Relaxed structures: TiMo3S6Te2

One point defect at a time was put into TiMo3S6Te2: S vacancy (site 5 of 6); Mo vacancy (site 3 of 3); Te interstitial. The perfect cell has 24 atoms. Its lattice was held, and the atoms relaxed.

TiMo3S6Te2 (P1), relaxed in r2SCAN+D3(BJ):
24
Lattice="0 6.4953 0 1.1498 3.2476 -5.5965 -13.085 1.6238 0.1745" pbc="T T T"
Mo -2.426 4.872 -5.393
Mo -2.426 8.119 -5.393
S -4.038 6.495 -4.739
S -4.038 9.743 -4.739
S -10.367 6.495 -4.129
S -10.367 9.743 -4.129
Te -0.772 3.249 -4.025
Te -0.772 6.496 -4.025
S -7.383 3.247 -3.518
S -7.383 6.495 -3.518
Mo -9.065 4.871 -2.887
Mo -9.065 8.119 -2.887
Ti -3.126 3.247 -2.527
Ti -3.126 6.495 -2.527
S -4.688 4.871 -1.962
S -4.688 8.119 -1.962
S -10.937 4.871 -1.333
S -10.937 8.119 -1.333
Te -1.214 1.624 -1.213
Te -1.214 4.872 -1.213
S -7.955 1.624 -0.718
S -7.955 4.871 -0.718
Mo -9.641 3.247 -0.089
Mo -9.641 6.495 -0.089

TiMo3S6Te2 (started in P1), relaxed in rVV10 (doubtful: it relaxed to a cell whose proportions differ from the given one's by over 8%):
{"group": "Cm", "cell": {"a": 26.395, "b": 3.3, "c": 5.799, "beta": 102.49}, "sites": [["Mo", "2a", 0.1355, 0.5, 0.9702], ["Mo", "2a", 0.3701, 0.5, 0.5387], ["Mo", "2a", 0.3701, 0, 0.0386], ["S", "2a", 0.1927, 0, 0.8598], ["S", "2a", 0.1951, 0.5, 0.3628], ["S", "2a", 0.3102, 0.5, 0.1468], ["S", "2a", 0.3103, 0, 0.6471], ["S", "2a", 0.4299, 0.5, 0.2651], ["S", "2a", 0.4301, 0, 0.7648], ["Te", "2a", 0.0557, 0.5, 0.2201], ["Te", "2a", 0.0604, 0, 0.7223], ["Ti", "2a", 0.14, 0, 0.4637]]}

A neutral S vacancy (site 5 of 6) in TiMo3S6Te2 (P1), 24-atom cell, relaxed in r2SCAN+D3(BJ):
23
Lattice="0 6.4953 0 1.1498 3.2476 -5.5965 -13.085 1.6238 0.1745" pbc="T T T"
Mo -2.439 4.871 -5.399
Mo -2.439 8.12 -5.4
S -4.053 6.495 -4.752
S -4.051 9.743 -4.754
S -10.365 6.495 -4.085
S -10.281 9.743 -4.107
Te -0.781 3.247 -4.034
Te -0.782 6.496 -4.035
S -7.382 6.495 -3.525
Mo -9.048 4.872 -2.871
Mo -9.048 8.118 -2.871
Ti -3.149 3.248 -2.547
Ti -3.142 6.495 -2.542
S -4.703 4.872 -1.971
S -4.703 8.118 -1.97
S -10.925 4.898 -1.341
S -10.925 8.093 -1.341
Te -1.225 1.624 -1.222
Te -1.223 4.871 -1.221
S -7.959 1.639 -0.7
S -7.959 4.856 -0.7
Mo -9.642 3.248 -0.08
Mo -9.624 6.495 -0.086

A neutral S vacancy (site 5 of 6) in TiMo3S6Te2 (P1), 24-atom cell, relaxed in rVV10 (doubtful: it relaxed to a cell whose proportions differ from the given one's by over 8%):
23
Lattice="0 6.5991 0 1.1689 3.2995 -5.6799 -13.1958 1.6498 0.1991" pbc="T T T"
Mo -2.459 4.95 -5.458
Mo -2.46 8.25 -5.461
S -4.099 6.6 -4.814
S -4.099 9.899 -4.816
S -10.362 9.898 -4.154
Te -0.757 3.299 -4.085
S -10.452 6.598 -4.136
Te -0.758 6.601 -4.085
S -7.426 6.598 -3.563
Mo -9.116 4.952 -2.899
Mo -9.115 8.244 -2.899
Ti -3.184 3.3 -2.591
Ti -3.173 6.6 -2.586
S -4.746 4.951 -1.987
S -4.745 8.249 -1.985
S -11.022 4.972 -1.346
S -11.022 8.223 -1.347
Te -1.229 1.651 -1.234
Te -1.227 4.95 -1.235
S -8.012 1.663 -0.698
S -8.012 4.933 -0.698
Mo -9.718 3.298 -0.068
Mo -9.7 6.598 -0.076

A neutral Mo vacancy (site 3 of 3) in TiMo3S6Te2 (P1), 24-atom cell, relaxed in r2SCAN+D3(BJ) (doubtful: the cell, or its vacuum, may be too small for this result):
23
Lattice="0 6.4953 0 1.1498 3.2476 -5.5965 -13.085 1.6238 0.1745" pbc="T T T"
Mo -2.455 4.889 -5.394
Mo -2.449 8.158 -5.389
S -4.048 6.527 -4.72
S -4.063 9.771 -4.718
S -10.245 6.356 -4.196
Te -0.797 3.28 -4.002
Te -0.825 6.516 -4.015
S -7.551 9.633 -3.719
S -7.319 6.341 -3.606
S -10.637 9.598 -3.567
Mo -8.928 8.023 -2.913
Mo -9.025 4.8 -2.757
Ti -3.151 3.281 -2.503
Ti -3.147 6.541 -2.489
S -4.726 8.157 -1.955
S -4.702 4.907 -1.95
S -10.991 8.529 -1.76
Te -1.224 1.667 -1.189
Te -1.215 4.916 -1.182
S -10.705 5.138 -1.138
S -7.711 4.619 -0.825
S -8.114 7.938 -0.793
Mo -9.554 3.311 -0.199

A neutral Mo vacancy (site 3 of 3) in TiMo3S6Te2 (P1), 24-atom cell, relaxed in rVV10 (doubtful: it relaxed to a cell whose proportions differ from the given one's by over 8%):
23
Lattice="0 6.5991 0 1.1689 3.2995 -5.6799 -13.1958 1.6498 0.1991" pbc="T T T"
Mo -2.474 4.961 -5.449
Mo -2.466 8.287 -5.448
S -4.087 6.629 -4.781
S -4.107 9.922 -4.781
S -10.333 6.463 -4.245
Te -0.806 6.616 -4.064
Te -0.77 3.328 -4.05
S -7.601 9.794 -3.764
S -7.369 6.447 -3.647
S -10.724 9.757 -3.617
Mo -8.992 8.159 -2.944
Mo -9.1 4.88 -2.784
Ti -3.183 3.328 -2.552
Ti -3.178 6.644 -2.531
S -4.739 4.981 -1.964
S -4.766 8.285 -1.968
S -11.084 8.66 -1.764
Te -1.226 1.687 -1.198
Te -1.215 4.99 -1.198
S -10.807 5.223 -1.144
S -7.763 4.696 -0.825
S -8.171 8.073 -0.791
Mo -9.637 3.371 -0.191

A neutral Te interstitial in TiMo3S6Te2 (P1), 24-atom cell, relaxed in r2SCAN+D3(BJ) (doubtful: the cells may differ in a second way, such as a distortion that only some of them made, so their differences needn't come from the stated change):
25
Lattice="0 6.4953 0 1.1498 3.2476 -5.5965 -13.085 1.6238 0.1745" pbc="T T T"
Mo -2.419 3.954 -4.877
Mo -2.421 7.348 -4.876
S -10.649 7.276 -4.593
S -10.638 10.521 -4.598
S -4.012 5.65 -4.444
S -4.169 8.9 -4.32
S -7.696 4.008 -3.999
S -7.7 7.294 -4.001
Te -0.668 2.403 -3.579
Te -0.777 5.651 -3.589
Mo -9.368 5.65 -3.357
Mo -9.36 8.899 -3.347
Te -5.795 5.653 -2.552
Ti -2.96 2.403 -2.259
Ti -3.001 5.651 -2.145
S -11.224 5.654 -1.799
S -11.218 8.895 -1.801
S -4.574 3.899 -1.395
S -4.573 7.403 -1.396
S -8.236 2.405 -1.182
S -8.306 5.648 -1.159
Te -1.316 0.774 -0.782
Te -1.319 4.031 -0.78
Mo -9.948 4.018 -0.558
Mo -9.939 7.283 -0.557

A neutral Te interstitial in TiMo3S6Te2 (P1), 24-atom cell, relaxed in rVV10 (doubtful: the cells may differ in a second way, such as a distortion that only some of them made, so their differences needn't come from the stated change):
25
Lattice="0 6.5991 0 1.1689 3.2995 -5.6799 -13.1958 1.6498 0.1991" pbc="T T T"
Mo -2.426 4.013 -4.939
Mo -2.429 7.471 -4.941
S -10.731 10.689 -4.651
S -10.745 7.39 -4.645
S -4.034 5.742 -4.507
S -4.204 9.042 -4.38
S -7.752 4.066 -4.045
S -7.759 7.414 -4.049
Te -0.644 2.442 -3.621
Te -0.763 5.743 -3.634
Mo -9.448 5.74 -3.392
Mo -9.439 9.04 -3.38
Te -5.858 5.746 -2.586
Ti -2.978 2.445 -2.293
Ti -3.028 5.741 -2.173
S -11.327 5.744 -1.809
S -11.322 9.035 -1.811
S -4.604 3.954 -1.407
S -4.599 7.53 -1.407
S -8.298 2.443 -1.181
S -8.376 5.737 -1.154
Te -1.314 0.789 -0.788
Te -1.314 4.094 -0.786
Mo -10.038 4.08 -0.551
Mo -10.027 7.4 -0.549
